Crystal record: Ti2WRh (P4/mmm)

The starting structure is a calculated one from the Alexandria database (agm001116151).

Method
The geometry is from r2SCAN (our DFT code, 500 eV cutoff) under symmetry constraints. Values from the hybrid HSE06 (our DFT code) follow a separate relaxation.

Computing times, on virtual CPUs of a shared Intel Xeon server
Method | k-points | One run
r2SCAN (our DFT code) | 11×11×6 | 39 s on 1 CPU
rSCAN (VASP) | 11×11×6 | not given
OFR2 (VASP) | 11×11×6 | not given
HSE06 (our DFT code) | 9×9×5 | 50 s on 2 CPUs
One run is the wall time to compute the 4-atom cell from scratch, at fixed geometry with those k-points, plus any analysis of its bands, orbitals and charges, which differs between methods.

The plasma energy is the unscreened one, from the bands' slopes on the Fermi surface, which was sampled on a fine grid of its own, and not on the k-mesh. It is not the plasmon's energy, which is shifted by transitions between bands. Among metals that have been measured, Drude fits to optical data mostly come within 10% of such values for simple and noble metals. They are up to about 40% lower for transition metals and their compounds, and lower still for strongly correlated ones. The mean over directions is a root mean square. Spin-orbit coupling can matter with W: in tests on metals with 5d elements, it lowered the plasma energy by 5% typically and 17% at most. The resistivity is only the part that phonons cause in a perfect, ordered crystal, by the Boltzmann equation with harmonic phonons and no thermal expansion. In tests, half of 74 compounds measured 1.1 to 2 times r2SCAN's value, or 1.2 to 2.1 times PBEsol's, in part from their defects. A quarter measured more, carbides often several times as much, and a few about a third less than was computed. Spin-orbit coupling is left out, and can matter with W: in tests with Ta, W, Re, Ir and Pt, leaving it out put the resistivity 4 to 36% low. The mean over directions is the inverse of the mean conductivity, and is near a polycrystal's value. HSE06 tends to make a metal's bands too wide and its moments too large, so a GGA is often nearer to measurement.

Properties
Formation energy (eV/atom): r2SCAN gives −0.486, HSE06 gives −0.539
Volume per atom (Å³): r2SCAN gives 15.26, HSE06 gives 15.15
Resistivity from phonons at 300 K (mean over directions), in μΩ cm: r2SCAN gives 14.9
Drude plasma energy (mean over directions), in eV: r2SCAN gives 4.84

It has no band gap in r2SCAN, and the states at the Fermi level are mainly Ti d and W d. It has none in HSE06 either.

Stability
At 0 K, r2SCAN finds no imaginary vibration in a supercell of 128 atoms.

Structure
The crystal is tetragonal (P4/mmm). Its primitive cell in extended XYZ format, in Å:
4
Lattice="3.1085 0 0 0 3.1085 0 0 0 6.3176" pbc="T T T"
Ti 0 0 1.582
Ti 0 0 4.736
Rh 1.554 1.554 3.159
W 1.554 1.554 0